Relaxed structures: In3AlN4

In In3AlN4, one Al atom in 4 (site 1 of 2) was replaced by B, Ti or Hg. All runs used one cell of 32 atoms, in which the atoms and the lattice relaxed.

In3AlN4 (Pm), relaxed in r2SCAN:
{"group": "Pm", "cell": {"a": 5.553, "b": 3.418, "c": 11.939, "beta": 90.16}, "sites": [["Al", "1a", 0.9977, 0, 0.5928], ["Al", "1b", 0.9975, 0.5, 0.8222], ["In", "1a", 0.4991, 0, 0.4261], ["In", "1a", 0.4994, 0, 0.9077], ["In", "1a", 0.9993, 0, 0.0713], ["In", "1b", 0.0012, 0.5, 0.3434], ["In", "1b", 0.4983, 0.5, 0.167], ["In", "1b", 0.4984, 0.5, 0.6672], ["N", "1a", 0.1041, 0, 0.8915], ["N", "1a", 0.1118, 0, 0.4424], ["N", "1a", 0.6137, 0, 0.0775], ["N", "1a", 0.6569, 0, 0.5889], ["N", "1b", 0.0988, 0.5, 0.6669], ["N", "1b", 0.1109, 0.5, 0.1685], ["N", "1b", 0.6153, 0.5, 0.336], ["N", "1b", 0.6577, 0.5, 0.8307]]}

In3AlN4 (Pm), relaxed in PBEsol:
{"group": "Pm", "cell": {"a": 5.548, "b": 3.414, "c": 11.908, "beta": 90.17}, "sites": [["Al", "1a", 0.9984, 0, 0.5929], ["Al", "1b", 0.9979, 0.5, 0.8227], ["In", "1a", 0.4985, 0, 0.9078], ["In", "1a", 0.499, 0, 0.4258], ["In", "1a", 0.999, 0, 0.0715], ["In", "1b", 0.0011, 0.5, 0.3431], ["In", "1b", 0.498, 0.5, 0.6672], ["In", "1b", 0.498, 0.5, 0.1669], ["N", "1a", 0.1042, 0, 0.892], ["N", "1a", 0.1123, 0, 0.4417], ["N", "1a", 0.6139, 0, 0.0776], ["N", "1a", 0.6564, 0, 0.5889], ["N", "1b", 0.0996, 0.5, 0.6668], ["N", "1b", 0.1112, 0.5, 0.1684], ["N", "1b", 0.6158, 0.5, 0.3358], ["N", "1b", 0.6568, 0.5, 0.8309]]}

In3AlN4 (Pm), relaxed in r2SCAN+rVV10:
{"group": "Pm", "cell": {"a": 5.54, "b": 3.409, "c": 11.912, "beta": 90.17}, "sites": [["Al", "1a", 0.9979, 0, 0.5929], ["Al", "1b", 0.9975, 0.5, 0.8223], ["In", "1a", 0.499, 0, 0.9077], ["In", "1a", 0.4992, 0, 0.4261], ["In", "1a", 0.9993, 0, 0.0712], ["In", "1b", 0.0015, 0.5, 0.3433], ["In", "1b", 0.498, 0.5, 0.6672], ["In", "1b", 0.4984, 0.5, 0.167], ["N", "1a", 0.104, 0, 0.8915], ["N", "1a", 0.1119, 0, 0.4424], ["N", "1a", 0.6136, 0, 0.0774], ["N", "1a", 0.657, 0, 0.589], ["N", "1b", 0.0988, 0.5, 0.6669], ["N", "1b", 0.1108, 0.5, 0.1685], ["N", "1b", 0.6155, 0.5, 0.3359], ["N", "1b", 0.6576, 0.5, 0.8307]]}

B substituting for Al (site 1 of 2) in In3AlN4 (Pm), 1 in 4, relaxed in r2SCAN:
32
Lattice="-5.4661 3.4225 -0.0256 5.5076 3.4898 -0.0617 0.0179 -3.3045 -11.8046" pbc="T T T"
In 0.027 0.127 -11.006
In 0.078 3.538 -11.028
N -3.285 0.114 -10.907
N 2.166 0.134 -10.934
N -0.565 -1.611 -9.852
In -2.653 1.853 -9.887
In 2.789 1.867 -9.901
N -0.504 1.86 -9.795
N -3.273 1.894 -7.862
N 2.206 1.86 -7.857
In 0.046 -1.526 -7.8
In 0.076 1.889 -7.682
In -2.747 0.147 -6.792
In 2.87 0.17 -6.752
N -0.612 0.141 -6.627
N -0.437 3.714 -6.504
B 0.202 4.06 -5.174
N 1.646 3.664 -4.989
N 1.887 0.057 -4.887
Al -0.006 -0.009 -4.834
N -0.449 5.074 -4.21
In 2.611 1.866 -4.054
In -2.718 1.771 -3.948
N -0.69 1.337 -3.811
Al 0.041 5.084 -2.23
Al -0.017 1.622 -2.129
N 1.887 1.724 -2.063
N 1.896 5.159 -2.068
N -0.561 3.397 -1.356
N 4.951 3.37 -1.309
In -2.742 3.417 -1.158
In 2.774 3.45 -1.163

B substituting for Al (site 1 of 2) in In3AlN4 (Pm), 1 in 4, relaxed in PBEsol:
32
Lattice="-5.4625 3.4139 -0.0245 5.504 3.4813 -0.0571 0.0143 -3.3056 -11.7756" pbc="T T T"
In 0.026 0.119 -10.973
In 0.076 3.52 -10.995
N -3.289 0.107 -10.879
N 2.16 0.126 -10.904
In -2.653 1.84 -9.86
In 2.788 1.855 -9.874
N -0.569 -1.616 -9.827
N -0.51 1.848 -9.767
In 0.043 -1.533 -7.779
N 2.199 1.847 -7.837
N -3.278 1.881 -7.842
In 0.073 1.877 -7.663
In -2.749 0.138 -6.776
In 2.866 0.161 -6.736
N -0.618 0.133 -6.616
N -0.443 3.691 -6.484
B 0.193 4.034 -5.154
N 1.641 3.648 -4.971
N 1.887 0.053 -4.873
Al -0.008 -0.014 -4.821
N -0.456 5.049 -4.195
In 2.622 1.857 -4.043
In -2.719 1.758 -3.938
N -0.689 1.349 -3.809
Al 0.036 5.075 -2.216
Al -0.017 1.624 -2.118
N 1.892 1.724 -2.055
N 1.896 5.151 -2.054
N -0.56 3.39 -1.342
N 4.948 3.367 -1.301
In -2.735 3.411 -1.152
In 2.777 3.445 -1.155

B substituting for Al (site 1 of 2) in In3AlN4 (Pm), 1 in 4, relaxed in r2SCAN+rVV10:
32
Lattice="-5.4533 3.4135 -0.0264 5.4927 3.4776 -0.0584 0.0145 -3.2983 -11.7777" pbc="T T T"
In 0.022 0.122 -10.98
In 0.072 3.523 -11.004
N -3.28 0.111 -10.884
N 2.156 0.128 -10.909
In -2.65 1.844 -9.863
In 2.776 1.857 -9.876
N -0.567 -1.611 -9.83
N -0.505 1.851 -9.769
In 0.04 -1.528 -7.782
N 2.196 1.849 -7.837
N -3.271 1.885 -7.844
In 0.07 1.879 -7.662
In -2.746 0.144 -6.774
In 2.86 0.164 -6.736
N -0.615 0.135 -6.611
N -0.441 3.696 -6.486
B 0.195 4.039 -5.155
N 1.639 3.647 -4.969
N 1.88 0.056 -4.875
Al -0.007 -0.009 -4.823
N -0.456 5.056 -4.195
In 2.612 1.859 -4.044
In -2.711 1.767 -3.941
N -0.683 1.346 -3.809
Al 0.037 5.069 -2.222
Al -0.016 1.621 -2.124
N 1.883 1.72 -2.058
N 1.889 5.144 -2.061
N -0.559 3.387 -1.351
N 4.939 3.361 -1.307
In -2.735 3.409 -1.156
In 2.768 3.441 -1.159

Ti substituting for Al (site 1 of 2) in In3AlN4 (Pm), 1 in 4, relaxed in r2SCAN:
32
Lattice="-5.5811 3.4366 -0.0065 5.5811 3.4366 0.0065 -0.014 -3.4366 -11.9934" pbc="T T T"
N -3.443 0 -11.067
In -0.011 0 -11.141
N 2.133 0 -11.058
In -0.007 3.437 -11.126
N -0.639 -1.717 -9.984
In -2.792 1.719 -10.004
N -0.639 1.717 -9.984
In 2.789 1.718 -9.998
N -3.44 1.713 -7.966
N 2.141 1.724 -7.959
In -0.006 -1.7 -7.914
In -0.006 1.7 -7.914
In -2.762 0 -6.923
In 2.766 0 -6.901
N -0.617 0 -6.683
N -0.622 3.437 -6.674
Al 0.018 0 -4.895
N 1.918 0 -4.931
Ti -0.015 3.437 -4.869
N 1.887 3.437 -4.941
In -2.801 1.73 -3.971
N -0.556 1.681 -3.986
In 2.78 1.706 -3.965
N -0.556 5.192 -3.986
Al 0.017 1.706 -2.098
Al 0.017 5.167 -2.098
N -3.672 1.717 -2.031
N 1.909 1.72 -2.025
N -0.582 0 -1.304
N -0.582 3.437 -1.329
In -2.783 3.437 -1.094
In 2.796 3.437 -1.085

Ti substituting for Al (site 1 of 2) in In3AlN4 (Pm), 1 in 4, relaxed in PBEsol:
32
Lattice="-5.5735 3.4313 -0.0075 5.5735 3.4313 0.0075 -0.0161 -3.4313 -11.9552" pbc="T T T"
In -0.011 0 -11.102
In -0.008 3.431 -11.09
N -3.441 0 -11.031
N 2.128 0 -11.021
N -0.641 -1.714 -9.952
In -2.788 1.716 -9.974
N -0.641 1.714 -9.952
In 2.785 1.715 -9.967
In -0.007 -1.697 -7.889
N -3.439 1.71 -7.942
In -0.007 1.697 -7.889
N 2.135 1.721 -7.934
In -2.761 0 -6.902
In 2.766 0 -6.881
N -0.622 0 -6.67
N -0.621 3.431 -6.656
Al 0.013 0 -4.879
N 1.917 0 -4.917
Ti -0.021 3.431 -4.854
N 1.878 3.431 -4.925
In -2.796 1.727 -3.961
N -0.559 1.685 -3.978
In 2.778 1.704 -3.954
N -0.559 5.178 -3.978
Al 0.014 1.706 -2.087
Al 0.014 5.157 -2.087
N -3.662 1.714 -2.023
N 1.911 1.717 -2.015
N -0.582 0 -1.295
N -0.582 3.431 -1.316
In -2.775 3.431 -1.091
In 2.797 3.431 -1.08

Ti substituting for Al (site 1 of 2) in In3AlN4 (Pm), 1 in 4, relaxed in r2SCAN+rVV10:
32
Lattice="-5.5669 3.4275 -0.0073 5.5669 3.4275 0.0073 -0.0156 -3.4275 -11.9645" pbc="T T T"
In -0.015 0 -11.116
In -0.01 3.427 -11.101
N -3.436 0 -11.042
N 2.125 0 -11.032
N -0.639 -1.712 -9.96
In -2.788 1.714 -9.98
N -0.639 1.712 -9.96
In 2.779 1.713 -9.973
In -0.009 -1.695 -7.896
N -3.433 1.708 -7.947
In -0.009 1.695 -7.896
N 2.134 1.719 -7.94
In -2.756 0 -6.906
In 2.759 0 -6.884
N -0.616 0 -6.666
N -0.621 3.427 -6.659
Al 0.018 0 -4.882
N 1.914 0 -4.918
Ti -0.017 3.427 -4.856
N 1.882 3.427 -4.928
In -2.791 1.725 -3.962
N -0.555 1.676 -3.976
In 2.776 1.702 -3.955
N -0.555 5.179 -3.976
Al 0.016 1.702 -2.092
Al 0.016 5.153 -2.092
N -3.662 1.712 -2.027
N 1.905 1.716 -2.019
N -0.58 0 -1.301
N -0.58 3.427 -1.327
In -2.775 3.427 -1.092
In 2.791 3.427 -1.081

Hg substituting for Al (site 1 of 2) in In3AlN4 (Pm), 1 in 4, spin-polarized, relaxed in r2SCAN:
32
Lattice="-5.5756 3.4681 -0.0103 5.5756 3.4681 0.0103 -0.022 -3.4681 -12.0803" pbc="T T T"
In -0.016 0 -11.249
In -0.015 3.468 -11.171
N -3.438 0 -11.135
N 2.135 0 -11.139
N -0.641 -1.705 -10.095
In -2.796 1.738 -10.089
N -0.641 1.705 -10.095
In 2.78 1.73 -10.079
N -3.451 1.722 -8.057
In -0.022 -1.714 -8.011
In -0.022 1.714 -8.011
N 2.125 1.747 -8.047
N -0.731 3.468 -7.063
In -2.747 0 -7.018
In 2.713 0 -6.968
N -0.581 0 -6.758
N 1.922 0 -4.964
N 2.189 3.468 -4.993
Al -0.004 0 -4.901
Hg -0.096 3.468 -4.909
In 2.785 1.71 -3.967
In -2.791 1.758 -3.977
N -0.616 1.498 -3.86
N -0.616 5.439 -3.86
Al 0.008 1.697 -2.073
Al 0.008 5.239 -2.073
N -3.67 1.736 -2.017
N 1.906 1.732 -2.007
N -0.586 3.468 -1.314
N 4.999 3.468 -1.194
In -2.79 3.468 -1.093
In 2.796 3.468 -1.098

Hg substituting for Al (site 1 of 2) in In3AlN4 (Pm), 1 in 4, spin-polarized, relaxed in PBEsol (doubtful):
32
Lattice="-5.5776 3.4524 -0.0067 5.5776 3.4524 0.0067 -0.0142 -3.4524 -12.046" pbc="T T T"
In -0.003 0 -11.219
N -3.431 0 -11.102
N 2.142 0 -11.108
In -0.002 3.452 -11.144
N -0.633 -1.699 -10.064
In -2.782 1.73 -10.056
N -0.633 1.699 -10.064
In 2.795 1.722 -10.049
In -0.009 -1.71 -7.988
N -3.444 1.712 -8.032
In -0.009 1.71 -7.988
N 2.134 1.74 -8.026
In -2.733 0 -6.98
N -0.728 3.452 -7.03
In 2.722 0 -6.939
N -0.572 0 -6.755
N 2.165 3.452 -4.99
Al -0.01 0 -4.888
N 1.921 0 -4.95
Hg -0.071 3.452 -4.884
In -2.791 1.739 -3.971
In 2.787 1.713 -3.964
N -0.629 1.503 -3.854
N -0.629 5.402 -3.854
Al 0.002 1.693 -2.07
Al 0.002 5.211 -2.07
N -3.671 1.727 -2.01
N 1.906 1.725 -2.003
N -0.591 3.452 -1.301
N 4.997 3.452 -1.19
In -2.787 3.452 -1.094
In 2.803 3.452 -1.099

Hg substituting for Al (site 1 of 2) in In3AlN4 (Pm), 1 in 4, spin-polarized, relaxed in r2SCAN+rVV10:
32
Lattice="-5.5606 3.4582 -0.0106 5.5606 3.4582 0.0106 -0.0227 -3.4582 -12.0504" pbc="T T T"
In -0.016 0 -11.224
N -3.428 0 -11.108
N 2.129 0 -11.113
In -0.015 3.458 -11.143
N -0.639 -1.7 -10.07
In -2.788 1.734 -10.064
N -0.639 1.7 -10.07
In 2.772 1.724 -10.053
In -0.023 -1.708 -7.991
N -3.442 1.717 -8.038
In -0.023 1.708 -7.991
N 2.119 1.741 -8.027
In -2.741 0 -7
N -0.728 3.458 -7.043
In 2.706 0 -6.948
N -0.581 0 -6.74
N 1.915 0 -4.952
N 2.177 3.458 -4.982
Al -0.006 0 -4.889
Hg -0.096 3.458 -4.892
In 2.777 1.705 -3.958
In -2.783 1.753 -3.968
N -0.616 1.494 -3.851
N -0.616 5.422 -3.851
Al 0.007 1.693 -2.068
Al 0.007 5.223 -2.068
N -3.66 1.731 -2.012
N 1.901 1.728 -2.002
N -0.585 3.458 -1.313
N 4.987 3.458 -1.19
In -2.782 3.458 -1.092
In 2.792 3.458 -1.096
